Relaxed structures: Ba2LaNbO6

In Ba2LaNbO6, one La atom in 4 was replaced by Sc, Ti or Sr. All runs used one cell of 40 atoms, in which the atoms and the lattice relaxed.

Sc substituting for La in Ba2LaNbO6 (C2/m), 1 in 4, relaxed in PBEsol:
{"group": "C2/m", "cell": {"a": 12.08, "b": 11.984, "c": 10.414, "beta": 125.1}, "sites": [["Ba", "4i", 0.1132, 0, 0.7544], ["Ba", "4i", 0.1479, 0.5, 0.7655], ["Ba", "8j", 0.1212, 0.2357, 0.2416], ["La", "2b", 0, 0.5, 0], ["La", "4h", 0, 0.2525, 0.5], ["Nb", "4e", 0.25, 0.25, 0], ["Nb", "4i", 0.2446, 0.5, 0.4984], ["O", "4i", 0.1013, 0, 0.24], ["O", "4i", 0.1026, 0.5, 0.2788], ["O", "8j", 0.1053, 0.2662, 0.7741], ["O", "8j", 0.1362, 0.1296, 0.0134], ["O", "8j", 0.1399, 0.1149, 0.5047], ["O", "8j", 0.1624, 0.3657, 0.0501], ["O", "8j", 0.1629, 0.3848, 0.5541], ["Sc", "2a", 0, 0, 0]]}

Ti substituting for La in Ba2LaNbO6 (C2/m), 1 in 4, spin-polarized, relaxed in PBEsol:
40
Lattice="6.0206 3.4283 -4.8989 0.0245 -6.9217 -4.8935 -9.0528 5.2394 -0.0779" pbc="T T T"
O 0.254 -1.715 -8.652
O 1.622 0.648 -8.665
Ba -1.705 0.978 -8.503
O 3.13 -1.8 -8.341
Ti 4.52 -2.623 -7.331
O -3.125 1.809 -6.416
O 0.224 -3.825 -6.291
Ba 1.699 -0.982 -6.251
Ba -4.504 -0.615 -6.252
O 3.418 1.707 -6.286
Ba -1.71 4.214 -6.258
O -1.613 -0.642 -6.091
O -6.016 1.726 -6.136
O -0.25 1.722 -6.103
O -4.49 4.362 -6.131
O -2.874 6.722 -5.855
O -2.785 -3.719 -5.772
O -7.246 -0.857 -5.839
O 1.841 4.263 -5.768
Nb 1.515 -4.333 -4.886
Nb 4.513 0.84 -4.893
Nb -1.531 0.891 -4.86
O -3.23 0.295 -4.085
O -1.862 2.665 -4.095
O 1.229 -2.564 -4.017
O 2.849 0.205 -4.005
Ba -4.547 2.634 -3.987
O 0.01 -5.144 -3.726
O 4.462 2.563 -3.726
Ba -1.514 -2.812 -3.602
O -6.232 0.411 -3.569
Ba 1.687 2.708 -3.606
O -3.438 5.223 -3.574
O -0.379 0.235 -3.522
La -4.513 -0.821 -2.482
La -1.528 4.318 -2.481
La 1.505 -0.871 -2.441
O -5.66 3.268 -1.438
Ba -1.495 0.862 -0.97
Nb -4.509 2.608 -0.101

Sr substituting for La in Ba2LaNbO6 (C2/m), 1 in 4, spin-polarized, relaxed in PBEsol:
{"group": "C2/m", "cell": {"a": 12.266, "b": 12.078, "c": 10.419, "beta": 124.8}, "sites": [["Ba", "4i", 0.1313, 0, 0.7575], ["Ba", "4i", 0.1342, 0.5, 0.7549], ["Ba", "8j", 0.1303, 0.2477, 0.2496], ["La", "2b", 0, 0.5, 0], ["La", "4h", 0, 0.2494, 0.5], ["Nb", "4e", 0.25, 0.25, 0], ["Nb", "4i", 0.2492, 0, 0.5008], ["O", "4i", 0.0945, 0.5, 0.2717], ["O", "4i", 0.101, 0, 0.2809], ["O", "8j", 0.0967, 0.246, 0.773], ["O", "8j", 0.1583, 0.3665, 0.0427], ["O", "8j", 0.1586, 0.3832, 0.542], ["O", "8j", 0.1625, 0.1161, 0.5506], ["O", "8j", 0.1641, 0.1355, 0.0488], ["Sr", "2a", 0, 0, 0]]}
